Na2LiCa6N3Te3 (C2/m)

Na2LiCa6N3Te3 was derived from LiCa2NTe (P4/mmm) by replacing 66.7% of the Li by Na in an ordered pattern.

How was it computed?
HSE06: hybrid DFT (VASP), gave the structure
r2SCAN: meta-GGA DFT (VASP), relaxed for itself

Computing times, on virtual CPUs of a shared AMD EPYC server
Method | k-points | One run
HSE06 (VASP) | 3×3×2 | 11 min on 16 CPUs
r2SCAN (VASP) | 4×4×3 | 3.9 min on 6 CPUs
One run is the wall time to compute the 15-atom cell from scratch, at fixed geometry with those k-points, plus any analysis of its bands, orbitals and charges, which differs between methods. Semilocal runs correct the energies, forces and stresses of HSE06 (VASP) for a coarse k-mesh, and a single run's time leaves them out.

Spin-orbit coupling is left out of the properties listed below, though the crystal holds Te. The HSE06 k-mesh is coarse, which can put its gap about 0.05 eV off.

Where are the atoms?
The crystal is monoclinic (C2/m). Its primitive cell in extended XYZ format, in Å:
15
Lattice="4.8473 0.0033 4.5933 0.0033 4.8473 4.5933 -4.8479 -4.8479 4.5903" pbc="T T T"
Na -4.771 -4.771 4.65
Na -0.075 -0.075 9.125
Li 0.001 0.001 4.592
N -0.001 -0.001 2.48
N 0.003 0.003 6.705
N 0.002 0.002 11.481
Ca 0.006 2.428 2.406
Ca 0.003 2.425 6.889
Ca -0.004 -2.427 6.779
Ca 2.428 0.006 2.406
Ca 2.425 0.003 6.889
Ca -2.427 -0.004 6.779
Te -2.461 -2.461 4.57
Te -2.385 -2.385 9.205
Te 2.426 2.426 9.186

What does the calculation predict?
Band gap (eV): HSE06 gives 1.16, r2SCAN gives 0.55
Formation energy (eV/atom): HSE06 gives −1.073, r2SCAN gives −1.210
Volume per atom (Å³): HSE06 gives 21.57, r2SCAN gives 21.57

In HSE06 the gap is direct in this ordered cell; the valence edge is mainly N p; the conduction edge is mainly Ca d. PBEsol in the program Quantum ESPRESSO disagrees on the band gap, giving 0.11 eV. The machine-learned potential PET-OMAD-S+D3(BJ) disagrees on the volume per atom, giving 19.92 Å³.

What is known of its stability?
At 0 K, the machine-learned potential PET-OMAD-S+D3(BJ) finds no imaginary vibration in a supercell of 60 atoms.